Relaxed structures: Nb3Ni2

Films of Nb3Ni2 with (110) faces were cut to different thicknesses. Each has the bulk's composition, and bare surfaces. The in-plane lattice was held at the bulk's, and all atoms relaxed.

The (110) surface of Nb3Ni2 (I4/mmm), 4.5 Å film, relaxed in r2SCAN:
10
Lattice="4.5316 0 0 -2.2658 7.3487 0 0 0 15.2535" pbc="T T F"
Nb 2.266 0 6.516
Nb 0 1.658 6.548
Nb 2.266 5.691 6.548
Ni 2.266 2.939 6.66
Ni 0 4.41 6.66
Ni 0 2.939 8.593
Ni 2.266 4.41 8.593
Nb 0 0 8.738
Nb 2.266 1.658 8.705
Nb 0 5.691 8.705

The (110) surface of Nb3Ni2 (I4/mmm), 4.5 Å film, relaxed in PBEsol:
10
Lattice="4.507 0 0 -2.2535 7.2735 0 0 0 15.2535" pbc="T T F"
Nb 2.253 0 6.53
Nb 0 1.64 6.552
Nb 2.253 5.634 6.552
Ni 2.253 2.917 6.651
Ni 0 4.357 6.651
Ni 0 2.917 8.603
Ni 2.253 4.357 8.603
Nb 0 0 8.723
Nb 2.253 1.64 8.701
Nb 0 5.634 8.701

The (110) surface of Nb3Ni2 (I4/mmm), 6.8 Å film, relaxed in r2SCAN:
15
Lattice="4.5316 0 0 -2.2658 7.3487 0 0 0 17.507" pbc="T T F"
Nb 2.266 0 6.39
Nb 0 1.66 6.536
Nb 2.266 5.688 6.536
Ni 2.266 3.008 6.679
Ni 0 4.341 6.679
Nb 0 0 8.754
Nb 2.266 1.677 8.754
Ni 0 2.922 8.754
Ni 2.266 4.426 8.754
Nb 0 5.672 8.754
Ni 2.266 3.008 10.828
Ni 0 4.341 10.828
Nb 0 1.66 10.971
Nb 2.266 5.688 10.971
Nb 2.266 0 11.117

The (110) surface of Nb3Ni2 (I4/mmm), 6.8 Å film, relaxed in PBEsol:
15
Lattice="4.507 0 0 -2.2535 7.2735 0 0 0 17.507" pbc="T T F"
Nb 2.253 0 6.421
Nb 0 1.635 6.545
Nb 2.253 5.638 6.545
Ni 2.253 2.981 6.678
Ni 0 4.292 6.678
Nb 0 0 8.754
Nb 2.253 1.656 8.754
Ni 0 2.899 8.754
Ni 2.253 4.374 8.754
Nb 0 5.617 8.754
Ni 2.253 2.981 10.829
Ni 0 4.292 10.829
Nb 0 1.635 10.962
Nb 2.253 5.638 10.962
Nb 2.253 0 11.086

The (110) surface of Nb3Ni2 (I4/mmm), 9.0 Å film, relaxed in r2SCAN:
20
Lattice="4.5316 0 0 -2.2658 7.3487 0 0 0 19.7605" pbc="T T F"
Nb 2.266 0 6.413
Nb 0 1.685 6.539
Nb 2.266 5.663 6.539
Ni 2.266 2.993 6.669
Ni 0 4.356 6.669
Nb 0 0 8.695
Nb 2.266 1.684 8.736
Nb 0 5.664 8.736
Ni 0 2.967 8.763
Ni 2.266 4.381 8.763
Nb 0 1.684 11.025
Ni 2.266 2.967 10.998
Ni 0 4.381 10.998
Nb 2.266 5.664 11.025
Nb 2.266 0 11.065
Ni 0 2.993 13.091
Ni 2.266 4.356 13.091
Nb 2.266 1.685 13.222
Nb 0 5.663 13.222
Nb 0 0 13.348

The (110) surface of Nb3Ni2 (I4/mmm), 9.0 Å film, relaxed in PBEsol:
20
Lattice="4.507 0 0 -2.2535 7.2735 0 0 0 19.7605" pbc="T T F"
Nb 2.253 0 6.449
Nb 0 1.656 6.556
Nb 2.253 5.617 6.556
Ni 2.253 2.967 6.677
Ni 0 4.306 6.677
Nb 0 0 8.708
Nb 2.253 1.66 8.742
Nb 0 5.613 8.742
Ni 0 2.942 8.772
Ni 2.253 4.331 8.772
Nb 0 1.66 11.018
Ni 2.253 2.942 10.988
Ni 0 4.331 10.988
Nb 2.253 5.613 11.018
Nb 2.253 0 11.052
Ni 0 2.967 13.084
Ni 2.253 4.306 13.084
Nb 2.253 1.656 13.205
Nb 0 5.617 13.205
Nb 0 0 13.312
